Relaxed structures: In2Ga4P3Sb3

One point defect at a time was put into In2Ga4P3Sb3: In-on-Ga antisite (next to 4 P); Sb vacancy (site 2 of 2); O interstitial. The perfect cell has 24 atoms. Its lattice was held, and the atoms relaxed.

A neutral In-on-Ga antisite (next to 4 P) in In2Ga4P3Sb3 (Pmm2), 24-atom cell, relaxed in r2SCAN:
{"group": "Amm2", "cell": {"a": 12.778, "b": 8.35, "c": 11.735}, "sites": [["Ga", "2a", 0, 0, 0.0076], ["Ga", "4e", 0.5, 0.2485, 0.7394], ["Ga", "8f", 0.1436, 0.2489, 0.2596], ["In", "2a", 0, 0, 0.5114], ["In", "4c", 0.3082, 0, 0.9867], ["In", "4c", 0.3123, 0, 0.4855], ["P", "4c", 0.14, 0, 0.8706], ["P", "4c", 0.1485, 0, 0.3661], ["P", "4d", 0, 0.238, 0.1296], ["Sb", "2b", 0.5, 0, 0.3675], ["Sb", "2b", 0.5, 0, 0.8712], ["Sb", "8f", 0.317, 0.2487, 0.6371]]}

A neutral In-on-Ga antisite (next to 4 P) in In2Ga4P3Sb3 (Pmm2), 24-atom cell, relaxed in PBEsol:
{"group": "Amm2", "cell": {"a": 12.74, "b": 8.303, "c": 11.678}, "sites": [["Ga", "2a", 0, 0, 0.0082], ["Ga", "4e", 0.5, 0.2482, 0.7386], ["Ga", "8f", 0.1431, 0.2493, 0.2599], ["In", "2a", 0, 0, 0.5115], ["In", "4c", 0.3077, 0, 0.9862], ["In", "4c", 0.312, 0, 0.4848], ["P", "4c", 0.1395, 0, 0.8706], ["P", "4c", 0.1481, 0, 0.366], ["P", "4d", 0, 0.2382, 0.1293], ["Sb", "2b", 0.5, 0, 0.3677], ["Sb", "2b", 0.5, 0, 0.872], ["Sb", "8f", 0.3166, 0.2486, 0.6375]]}

A neutral Sb vacancy (site 2 of 2) in In2Ga4P3Sb3 (Pmm2), 24-atom cell, relaxed in r2SCAN:
23
Lattice="-4.1748 0 -5.8676 4.1748 0 -5.8676 0 -12.7781 0" pbc="T T T"
In -0.005 -8.804 -11.498
P -0.045 -1.922 -10.269
P -0.006 -11.009 -10.192
Sb 0.045 -6.299 -10.175
Ga -2.087 -6.367 -8.694
Ga 2.087 -6.099 -8.422
Sb -2.087 -8.719 -7.459
Sb 2.087 -8.687 -7.492
Sb -2.087 -4.068 -7.361
P 2.087 -0.093 -7.299
P -2.087 -0.032 -7.29
In 0.513 -4.047 -5.998
In 3.662 -4.047 -5.998
Ga -0.02 -0.043 -5.916
In 0.005 -8.804 -5.631
P 0.045 -1.922 -4.401
P 0.006 -11.009 -4.325
Sb -0.045 -6.299 -4.307
Ga -2.087 -1.586 -3.298
Ga -2.087 -10.994 -2.997
Ga 2.087 -10.987 -2.993
Ga 2.087 -1.868 -2.995
Ga 0.02 -0.043 -0.048

A neutral Sb vacancy (site 2 of 2) in In2Ga4P3Sb3 (Pmm2), 24-atom cell, relaxed in PBEsol:
23
Lattice="-4.1514 0 -5.8389 4.1514 0 -5.8389 0 -12.7399 0" pbc="T T T"
In -0.016 -8.783 -11.435
P -0.049 -1.933 -10.233
P -0.005 -10.986 -10.145
Sb 0.092 -6.287 -10.109
Ga -2.076 -6.352 -8.679
Ga 2.076 -5.938 -8.262
Sb 2.076 -8.61 -7.491
Sb -2.076 -8.694 -7.436
Sb -2.076 -4.068 -7.332
P 2.076 -0.09 -7.262
P -2.076 -0.043 -7.26
In 0.503 -4.06 -5.968
In 3.648 -4.06 -5.968
Ga -0.021 -0.053 -5.898
In 0.016 -8.783 -5.596
P 0.049 -1.933 -4.395
P 0.005 -10.986 -4.306
Sb -0.092 -6.287 -4.27
Ga -2.076 -1.587 -3.289
Ga -2.076 -10.959 -2.979
Ga 2.076 -10.965 -2.985
Ga 2.076 -1.871 -2.995
Ga 0.021 -0.053 -0.059

A neutral O interstitial in In2Ga4P3Sb3 (Pmm2), 24-atom cell, relaxed in r2SCAN:
25
Lattice="-4.1748 0 -5.8676 4.1748 0 -5.8676 0 -12.7781 0" pbc="T T T"
In 0 -8.932 -11.565
In 0 -4.274 -11.387
O 0 -1.453 -11.403
P 0 -11.047 -10.213
Sb 0 -6.629 -10.046
P 0 -2.16 -9.974
Ga -2.122 -6.372 -8.591
Ga 2.122 -6.372 -8.591
Sb -2.096 -8.739 -7.458
Sb 2.096 -8.739 -7.458
Sb -2.143 -4.045 -7.359
Sb 2.143 -4.045 -7.359
P -2.048 -12.684 -7.349
P 2.048 -12.684 -7.349
Ga 0 -12.723 -5.917
In 0 -8.791 -5.689
In 0 -3.913 -5.654
P 0 -10.94 -4.335
Sb 0 -6.362 -4.303
P 0 -1.755 -4.307
Ga -2.108 -10.935 -3.073
Ga 2.108 -10.935 -3.073
Ga -2.04 -1.817 -2.93
Ga 2.04 -1.817 -2.93
Ga 0 -12.515 -0.328

A neutral O interstitial in In2Ga4P3Sb3 (Pmm2), 24-atom cell, relaxed in PBEsol:
25
Lattice="-4.1514 0 -5.8389 4.1514 0 -5.8389 0 -12.7399 0" pbc="T T T"
In 0 -8.936 -11.502
O 0 -1.48 -11.38
In 0 -4.295 -11.305
P 0 -11.034 -10.15
Sb 0 -6.646 -9.977
P 0 -2.164 -9.931
Ga -2.12 -6.338 -8.532
Ga 2.12 -6.338 -8.532
Sb -2.088 -8.709 -7.426
Sb 2.088 -8.709 -7.426
P -2.034 -12.639 -7.309
P 2.034 -12.639 -7.309
Sb -2.143 -4.015 -7.321
Sb 2.143 -4.015 -7.321
Ga 0 -12.678 -5.902
In 0 -8.765 -5.657
In 0 -3.888 -5.627
P 0 -10.907 -4.314
Sb 0 -6.335 -4.295
P 0 -1.735 -4.291
Ga -2.091 -10.899 -3.062
Ga 2.091 -10.899 -3.062
Ga -2.026 -1.795 -2.926
Ga 2.026 -1.795 -2.926
Ga 0 -12.48 -0.33
